Relaxed structures: Ni3Cu4

The amount of Ag in Ni3Cu4 was varied, by putting it in place of one Cu atom (site 1 of 4) in cells of 28 and 7 atoms. In each cell the atoms and the lattice relaxed.

Ni3Cu4 (R3m), spin-polarized, relaxed in r2SCAN:
{"group": "R3m", "cell": {"a": 2.492, "c": 42.964}, "sites": [["Cu", "3a", 0, 0, 0.001], ["Cu", "3a", 0, 0, 0.1425], ["Cu", "3a", 0, 0, 0.2858], ["Cu", "3a", 0, 0, 0.5706], ["Ni", "3a", 0, 0, 0.428], ["Ni", "3a", 0, 0, 0.7156], ["Ni", "3a", 0, 0, 0.8566]]}

Ag substituting for Cu (site 1 of 4) in Ni3Cu4 (R3m), 6.25% Ag, spin-polarized, relaxed in r2SCAN:
{"group": "R3m", "cell": {"a": 5.017, "c": 43.269}, "sites": [["Ag", "3a", 0, 0, 0.0005], ["Cu", "3a", 0, 0, 0.1426], ["Cu", "3a", 0, 0, 0.2857], ["Cu", "3a", 0, 0, 0.5694], ["Cu", "9b", 0.0046, 0.5023, 0.284], ["Cu", "9b", 0.1668, 0.3336, 0.3346], ["Cu", "9b", 0.1669, 0.3338, 0.4762], ["Cu", "9b", 0.1672, 0.3344, 0.9033], ["Ni", "3a", 0, 0, 0.429], ["Ni", "3a", 0, 0, 0.7161], ["Ni", "3a", 0, 0, 0.8565], ["Ni", "9b", 0.0007, 0.5003, 0.8562], ["Ni", "9b", 0.001, 0.5005, 0.4286], ["Ni", "9b", 0.169, 0.338, 0.0505]]}

Ag substituting for Cu (site 1 of 4) in Ni3Cu4 (R3m), 6.25% Ag, spin-polarized, relaxed in PBEsol:
{"group": "R3m", "cell": {"a": 4.993, "c": 43.046}, "sites": [["Ag", "3a", 0, 0, 0.9994], ["Cu", "3a", 0, 0, 0.4306], ["Cu", "3a", 0, 0, 0.7142], ["Cu", "3a", 0, 0, 0.8575], ["Cu", "9b", 0.0002, 0.5001, 0.9986], ["Cu", "9b", 0.0005, 0.5002, 0.8573], ["Cu", "9b", 0.001, 0.5005, 0.4301], ["Cu", "9b", 0.1689, 0.3377, 0.0492], ["Ni", "3a", 0, 0, 0.1435], ["Ni", "3a", 0, 0, 0.2842], ["Ni", "3a", 0, 0, 0.5708], ["Ni", "9b", 0.0047, 0.5024, 0.2831], ["Ni", "9b", 0.167, 0.3339, 0.4771], ["Ni", "9b", 0.1671, 0.3343, 0.9046]]}

Ag substituting for Cu (site 1 of 4) in Ni3Cu4 (R3m), 25% Ag, spin-polarized, relaxed in r2SCAN:
7
Lattice="-1.2882 2.2311 0 1.2882 2.2311 0 -1.2882 -0.7437 -14.5709" pbc="T T T"
Ag 0 1.487 -14.532
Ni -1.288 2.231 -12.221
Ni -1.288 0.744 -10.316
Cu 0 1.487 -8.297
Ni -1.288 2.231 -6.308
Cu 0 2.975 -4.318
Cu 0 1.487 -2.291

Ag substituting for Cu (site 1 of 4) in Ni3Cu4 (R3m), 25% Ag, spin-polarized, relaxed in PBEsol:
7
Lattice="-1.2807 2.2182 0 1.2807 2.2182 0 -1.2807 -0.7394 -14.4734" pbc="T T T"
Ag 0 1.479 -14.427
Ni -1.281 2.218 -12.162
Ni -1.281 0.739 -10.25
Cu 0 1.479 -8.25
Ni -1.281 2.218 -6.264
Cu 0 2.958 -4.283
Cu 0 1.479 -2.256
